Relaxed structures: TiNbO4

In TiNbO4, every Ti atom was replaced by Cr or Ru. Each began in the structure of TiNbO4, and the atoms and the lattice relaxed within its symmetry.

CrNbO4 (Cmmm), held on the lattice of TiNbO4, spin-polarized, relaxed in PBE:
{"group": "Cmmm", "cell": {"a": 6.682, "b": 6.824, "c": 2.984}, "sites": [["Cr", "2c", 0, 0.5, 0.5], ["Nb", "2a", 0, 0, 0], ["O", "4g", 0.1969, 0.5, 0], ["O", "4j", 0, 0.1969, 0.5]]}
